Relaxed structures: SnBiSbTe4

In SnBiSbTe4, every Sn atom was replaced by Ge or Pb. Each began in the structure of SnBiSbTe4, and the atoms and the lattice relaxed within its symmetry.

SnBiSbTe4 (I-4m2), unstable to distortion according to a learned potential, relaxed in r2SCAN (VASP):
{"group": "I-4m2", "cell": {"a": 6.245, "c": 12.5}, "sites": [["Bi", "2b", 0, 0, 0.5], ["Sb", "2d", 0, 0.5, 0.75], ["Sn", "2a", 0, 0, 0], ["Te", "4e", 0, 0, 0.2502], ["Te", "4f", 0, 0.5, 0.5033]]}

SnBiSbTe4 (I-4m2), unstable to distortion according to a learned potential, relaxed in LDA (SIESTA):
{"group": "I-4m2", "cell": {"a": 6.178, "c": 12.27}, "sites": [["Bi", "2b", 0, 0, 0.5], ["Sb", "2d", 0, 0.5, 0.75], ["Sn", "2a", 0, 0, 0], ["Te", "4e", 0, 0, 0.2493], ["Te", "4f", 0, 0.5, 0.0021]]}

GeBiSbTe4 (I-4m2), unstable to distortion according to a learned potential, relaxed in r2SCAN (VASP):
{"group": "I-4m2", "cell": {"a": 6.142, "c": 12.22}, "sites": [["Bi", "2b", 0, 0, 0.5], ["Ge", "2a", 0, 0, 0], ["Sb", "2d", 0, 0.5, 0.75], ["Te", "4e", 0, 0, 0.2427], ["Te", "4f", 0, 0.5, 0.0023]]}

GeBiSbTe4 (I-4m2), unstable to distortion according to a learned potential, relaxed in LDA (SIESTA):
{"group": "I-4m2", "cell": {"a": 6.082, "c": 12.003}, "sites": [["Bi", "2b", 0, 0, 0.5], ["Ge", "2a", 0, 0, 0], ["Sb", "2d", 0, 0.5, 0.75], ["Te", "4e", 0, 0, 0.242], ["Te", "4f", 0, 0.5, 0.0087]]}

PbBiSbTe4 (I-4m2), unstable to distortion according to a learned potential, relaxed in PBEsol (GPAW):
{"group": "I-4m2", "cell": {"a": 6.213, "c": 12.488}, "sites": [["Bi", "2b", 0, 0, 0.5], ["Pb", "2a", 0, 0, 0], ["Sb", "2d", 0, 0.5, 0.75], ["Te", "4e", 0, 0, 0.2536], ["Te", "4f", 0, 0.5, 0.5045]]}

PbBiSbTe4 (I-4m2), unstable to distortion according to a learned potential, relaxed in LDA (SIESTA):
{"group": "I-4m2", "cell": {"a": 6.218, "c": 12.43}, "sites": [["Bi", "2b", 0, 0, 0.5], ["Pb", "2a", 0, 0, 0], ["Sb", "2d", 0, 0.5, 0.75], ["Te", "4e", 0, 0, 0.2532], ["Te", "4f", 0, 0.5, 0.5015]]}

GeBiSbTe4 (I-4m2), held on the lattice of SnBiSbTe4, relaxed in r2SCAN (VASP):
{"group": "I-4m2", "cell": {"a": 6.246, "c": 12.501}, "sites": [["Bi", "2b", 0, 0, 0.5], ["Ge", "2a", 0, 0, 0], ["Sb", "2d", 0, 0.5, 0.75], ["Te", "4e", 0, 0, 0.2438], ["Te", "4f", 0, 0.5, 0.5033]]}

GeBiSbTe4 (I-4m2), held on the lattice of SnBiSbTe4, relaxed in PBEsol (GPAW):
{"group": "I-4m2", "cell": {"a": 6.169, "c": 12.306}, "sites": [["Bi", "2b", 0, 0, 0.5], ["Ge", "2a", 0, 0, 0], ["Sb", "2d", 0, 0.5, 0.75], ["Te", "4e", 0, 0, 0.2426], ["Te", "4f", 0, 0.5, 0.5006]]}

GeBiSbTe4 (I-4m2), held on the lattice of SnBiSbTe4, relaxed in LDA (SIESTA):
{"group": "I-4m2", "cell": {"a": 6.179, "c": 12.268}, "sites": [["Bi", "2b", 0, 0, 0.5], ["Ge", "2a", 0, 0, 0], ["Sb", "2d", 0, 0.5, 0.75], ["Te", "4e", 0, 0, 0.2429], ["Te", "4f", 0, 0.5, 0.0021]]}
